Crystal record: Cd2Sn2AsBiSb2 (C2)

This crystal was built from Zn2Sn2AsSb3 (C2) by replacing 33.3% of the Sb by Bi in an ordered pattern, then replacing Zn by Cd.

How was it computed?
r2SCAN: meta-GGA DFT (our DFT code), gave the structure
PBEsol: plane-wave DFT (our DFT code), relaxed for itself
PET-MAD-S 1.6: machine-learned potential, relaxed for itself
optPBE-vdW: plane-wave DFT (VASP), relaxed for itself

Computing times, on virtual CPUs of a shared Intel Xeon server
Method | k-points | One run
r2SCAN (our DFT code) | 6×6×6 | 3.3 min on 2 CPUs
PBEsol (our DFT code) | 6×6×6 | 3.1 min on 1 CPU
optPBE-vdW (VASP) | 6×6×6 | not given
r2SCAN+SOC (our DFT code) | 6×6×6 | 3.3 min on 4 CPUs
HSE12s (our DFT code) | 6×6×6 | 2.4 min on 12 CPUs
HSE06 (VASP) | 6×6×6 | not given
PET-MAD-S 1.6 | n/a | under 1 s on 1 CPU
One run is the wall time to compute the 8-atom cell from scratch, at fixed geometry with those k-points, plus any analysis of its bands, orbitals and charges, which differs between methods. HSE06 (VASP) takes its exact exchange from every second k-point along each axis.

optPBE-vdW is a nonlocal van der Waals functional whose exchange was fitted to molecular dimers.

Where are the atoms?
{"space_group": "C2 (No. 5)", "abc_angstrom": [14.285, 6.5, 6.53], "angles": [90, 116.45, 90], "sites": [["Cd", "4c", 0.3749, 0.4952, 0.1544], ["As", "2b", 0, 0.758, 0.5], ["Sn", "4c", 0.1207, 0.5269, 0.3792], ["Bi", "2a", 0, 0.2523, 0], ["Sb", "4c", 0.2489, 0.7729, 0.2494]]}

What does the calculation predict?
Property | r2SCAN | PBEsol | PET-MAD-S 1.6 | optPBE-vdW
Formation energy (eV/atom) | −0.075 | 0.015 | −0.074 | −0.017
Volume per atom (Å³) | 33.93 | 33.25 | 33.86 | 35.60
Bulk modulus (GPa) | n/a | 42 | 42 | n/a
Shear modulus (GPa) | n/a | 18 | 18 | n/a
Debye temperature from elasticity (K) | n/a | 175 | 179 | n/a
Highest TO phonon at Γ (cm⁻¹) | 205 | 203 | 204 | n/a

It has no band gap in r2SCAN. It has none in HSE12s either.

What is known of its stability?
At 0 K, r2SCAN finds no imaginary vibration at the zone centre.